Orthorhombic SrHfSe3 from first principles

SrHfSe3 was built from BaHfSe3 (Amm2) by replacing Ba by Sr.

Method
We optimised the atoms and lattice with plane-wave r2SCAN in VASP, keeping the symmetry. For comparison we relaxed it with the hybrid HSE06 (VASP) and PBEsol (VASP).

Computing times, on virtual CPUs of a shared Intel Xeon server
Method | k-points | One run
r2SCAN (VASP) | 5×5×5 | 1.7 min on 1 CPU
PBEsol (VASP) | 5×5×5 | 47 s on 1 CPU
TASK (VASP) | 5×5×5 | 99 s on 1 CPU
HSE06 (VASP) | 3×3×3 | 8.9 min on 2 CPUs
SCAN0 (VASP) | 3×3×3 | 3.1 min on 2 CPUs
RPA@r2SCAN (VASP) | n/a | 54 min on 16 CPUs
One run is the wall time to compute the 5-atom cell from scratch, at fixed geometry with those k-points, plus any analysis of its bands, orbitals and charges, which differs between methods. Semilocal runs correct the energies, forces and stresses of HSE06 (VASP) for a coarse k-mesh, and a single run's time leaves them out. The RPA's time for a cell covers about twenty starts of its program, on the primitive cell and several k-meshes, which count as one run.

A machine-learned potential finds that this structure, once disturbed, distorts and gains at least 141 meV per atom. Optical values are for the mean permittivity over polarisations, from direct transitions, broadened by 0.1 eV or more, and lack excitons, local fields and phonons. They have a k-mesh of their own (12×12×12), which can leave them a few per cent off. For HSE06 they come from its own bands, often on a coarser mesh. The onset of absorption is not the band gap. In tests on known crystals, it was typically 23% too low in PBEsol and 8% too low in r2SCAN, but 9% too high with the hybrid HSE06. The HSE06 k-mesh is coarse, which can put its gap about 0.05 eV off.

Structure
The crystal is orthorhombic, Amm2 (No. 38), with a = 5.197 Å, b = 7.277 Å, c = 7.515 Å. Its sites are Se 2a (0, 0, 0.479), 4e (1/2, 0.237, 0.217); Sr 2a (0, 0, 0.060); Hf 2b (1/2, 0, 0.493). Sr has 7 Se at 3.15 to 3.69 Å; Hf has 6 Se at 2.55 to 2.70 Å.

Stability
At 0 K, PBEsol finds it unstable, with imaginary vibration at the zone centre (down to 54i cm⁻¹). The RPA's numerical error is about 5 meV per atom in a crystal with a clear gap and 15 in one without, or at times three times that, so it doesn't resolve smaller differences. In RPA@r2SCAN (VASP), at the r2SCAN geometry, this crystal's formation energy from the elements is −1.613 eV/atom.

Properties
Property | r2SCAN | HSE06 | PBEsol
Band gap (eV) | 0.66 | 0.83 | 0.05
Formation energy (eV/atom) | −1.695 | −1.632 | −1.442
Volume per atom (Å³) | 28.42 | 28.33 | 27.81
Onset of strong absorption (10 per μm), in eV | 1.79 | 2.03 | 1.27
Reflectance at 589 nm (%) | 33.6 | 32.0 | 37.8
Refractive index at 589 nm | 3.57 | 3.50 | 3.59

In r2SCAN the gap is indirect; the valence edge is mainly Se p; the conduction edge is mainly Hf d. SCAN0 typically makes a semiconductor's gap 0.7 eV too wide. The hybrid SCAN0 in the program VASP disagrees on the band gap, giving 1.86 eV. TASK in the program VASP disagrees on the band gap, giving 1.17 eV.